Orthorhombic Au4AgSb from first principles

This crystal was built from Au4InSn (C2; itself made from Au5Sn by substitution) by replacing Sn by Sb, then replacing In by Ag.

Method
GPAW relaxed the cell in PBEsol, with GPAW's PBE PAW data sets, plane waves to 550 eV, Gaussian smearing of 0.1 eV. A copy was also relaxed with the machine-learned potential PET-MAD-S 1.6.

Computing times, on virtual CPUs of a shared server
Method | k-points | One run
PBEsol (GPAW) | 8×8×6 | 2.5 min on 6 CPUs
r2SCAN (VASP) | 8×8×6 | not given
PET-MAD-S 1.6 | n/a | under 1 s on 1 CPU
One run is the wall time to compute the 6-atom cell from scratch, at fixed geometry with those k-points, plus any analysis of its bands, orbitals and charges, which differs between methods.

The cell's proportions changed by 78% as it relaxed. The density of states is a broadened average over interpolated bands, and can be 20% or more from the value at the Fermi level itself.

Structure
The crystal is orthorhombic (Amm2). Its primitive cell in extended XYZ format, in Å:
6
Lattice="4.3817 -2.5514 1.2377 4.3817 2.5514 1.2377 -1.2807 0 4.5327" pbc="T T T"
Ag 3.741 1.203 3.504
Sb 4.382 -2.064 1.238
Au 5.826 0.449 1.646
Au 2.237 -1.294 3.079
Au 5.246 -1.294 3.929
Au 1.657 0.449 5.362

Properties
Formation energy (eV/atom): PBEsol gives −0.009, PET-MAD-S 1.6 gives 0.055
Volume per atom (Å³): PBEsol gives 18.24, PET-MAD-S 1.6 gives 19.05
Bulk modulus (GPa): PET-MAD-S 1.6 gives 94
Density of states at E_F (states/eV per atom): PBEsol gives 0.30

It has no band gap in PBEsol. Local-orbital revPBE in the program SIESTA has no result, as it relaxes the parent to another structure.

Stability
At 0 K, PET-MAD-S 1.6 finds no imaginary vibration in a supercell of 48 atoms.